Computed properties of Ba2YSbO6 (R-3)

This crystal was built from Ba2BiSbO6 (R-3) by replacing Bi by Y.

How was it computed?
PBEsol: plane-wave DFT (our DFT code), gave the structure
HSE06: hybrid DFT (VASP), at the PBEsol geometry
SevenNet-l3i5+D3(BJ): machine-learned potential, relaxed for itself

Computing times, on virtual CPUs of a shared AMD EPYC server
Method | k-points | One run
PBEsol (our DFT code) | 5×5×5 | 29 s on 1 CPU
r2SCAN (VASP) | 5×5×5 | not given
PBEsol0 (our DFT code) | 3×3×3 | 31 s on 1 CPU
HSE06 (VASP) | 3×3×3 | not given
HSE06+BSE (VASP) | 5×5×5 | not given
SevenNet-l3i5+D3(BJ) | n/a | under 1 s on 1 CPU
One run is the wall time to compute the 10-atom cell from scratch, at fixed geometry with those k-points, plus any analysis of its bands, orbitals and charges, which differs between methods. Semilocal runs correct the energies, forces and stresses of HSE06 (VASP) for a coarse k-mesh, and a single run's time leaves them out. The time of a method with +BSE in its name includes its semilocal bands and screening, but not the run whose gap it borrows.

Spin-orbit coupling is left out of the properties listed below, though the crystal holds Sb. A static permittivity above about 25 can be sensitive to the pseudopotential for Ba. Programs then differ by 10 to 40%, and two that agree can share an error. The HSE06 k-mesh is coarse, which can put its gap about 0.05 eV off.

Where are the atoms?
Trigonal, R-3 (No. 148, hexagonal axes), with a = 5.939 Å, c = 14.546 Å
O 18f (0.1840, 0.3501, 0.0875)
Sb 3b (0, 0, 1/2)
Ba 6c (0, 0, 1/4)
Y 3a (0, 0, 0)

Y has 6 O at 2.21 Å; Sb has 6 O at 1.99 Å.

What does the calculation predict?
Property | Method and value
Band gap (eV) | PBEsol gives 3.96, HSE06 gives 5.73
Formation energy (eV/atom) | PBEsol gives −2.772, SevenNet-l3i5+D3(BJ) gives −2.791
Volume per atom (Å³) | PBEsol gives 14.81, SevenNet-l3i5+D3(BJ) gives 15.22
Mean static permittivity | PBEsol gives 26.0
Harmonic-mean electron mass (m_e) | PBEsol gives 0.408, HSE06 gives 0.404

In PBEsol the gap is direct; the valence edge is mainly O p; the conduction edge is mainly O s, O p and Sb s. Excitons were added by the Bethe-Salpeter equation (HSE06+BSE, in VASP), on r2SCAN bands moved rigidly to the gap of HSE06. In tests, such excitons' binding energies lay 10 to 90% above those of published calculations. The ions are held still. In a polar crystal their screening weakens the real binding, at times severalfold if it is well under 1 eV. The equation's k-mesh and limited bands can put its refractive index 5% off, or 10% near the absorption edge. HSE06's gap is often 1 to 3 eV too narrow in a wide-gap crystal, and about 1 eV in a thin film, which puts the excitons too low by as much, and an index up to 15% too high. In HSE06+BSE, the lowest direct exciton's binding energy is 0.72 eV and the mean refractive index at 589 nm is 2.04. The binding energy counts from the smallest direct gap, and that exciton is dark or weak.

What has been measured?
A sample of this composition has been made, with a cell that fits Fm-3m (Paulose et al., 1992).

What is known of its stability?
At 0 K, PBEsol finds it unstable, with imaginary vibration at the zone centre (down to 58i cm⁻¹), though GAM in the program VASP finds no imaginary vibration at the zone centre.